Monoclinic Au2CdSiSe2Te2 from first principles

Au2CdSiSe2Te2 was derived from Ag2CdSiSe2Te2 (C2) by replacing Ag by Au.

How was it computed?
We optimised the atoms and lattice with plane-wave PBEsol in our DFT code, keeping the symmetry. We then ran the hybrid HSE06 (VASP) on the result. For comparison we relaxed it with the machine-learned potential SevenNet-0+D3(BJ).

Computing times, on virtual CPUs of a shared AMD EPYC server
Method | k-points | One run
PBEsol (our DFT code) | 5×5×5 | 67 s on 1 CPU
SCAN+rVV10 (VASP) | 5×5×5 | not given
HSE06 (VASP) | 3×3×3 | not given
SevenNet-0+D3(BJ) | n/a | under 1 s on 1 CPU
One run is the wall time to compute the 8-atom cell from scratch, at fixed geometry with those k-points, plus any analysis of its bands, orbitals and charges, which differs between methods.

Spin-orbit coupling is left out of the properties listed below, though the crystal holds Te.

Where are the atoms?
The crystal is monoclinic (C2). Its primitive cell in POSCAR format:
Au2CdSiSe2Te2
1.0
6.2675 -2.9999 -0.2997
6.2675 2.9999 -0.2997
-2.6473 0 5.6663
Si Se Au Cd Te
1 2 2 1 2
Direct
0.9289 0.0711 0.5
0.8624 0.3675 0.3521
0.6325 0.1376 0.6479
0.3121 0.1384 0.2568
0.8616 0.6879 0.7432
0.4142 0.5858 0
0.3528 0.9279 0.8081
0.0721 0.6472 0.1919

What does the calculation predict?
Property | PBEsol | HSE06 | SevenNet-0+D3(BJ)
Band gap (eV) | 0.64 | 1.36 | n/a
Formation energy (eV/atom) | −0.133 | n/a | −0.191
Volume per atom (Å³) | 26.04 | n/a | 25.91
Bulk modulus (GPa) | 33 | n/a | 42

In PBEsol the gap is nearly direct; the valence edge is mainly Te p and Se p. r2SCAN in our DFT code has no result, as it relaxes the crystal to another structure. The hybrid HISS+SOC in our DFT code has no result, as its relaxation didn't settle in 14 steps.

What is known of its stability?
At 0 K, PBEsol finds no imaginary vibration at the zone centre.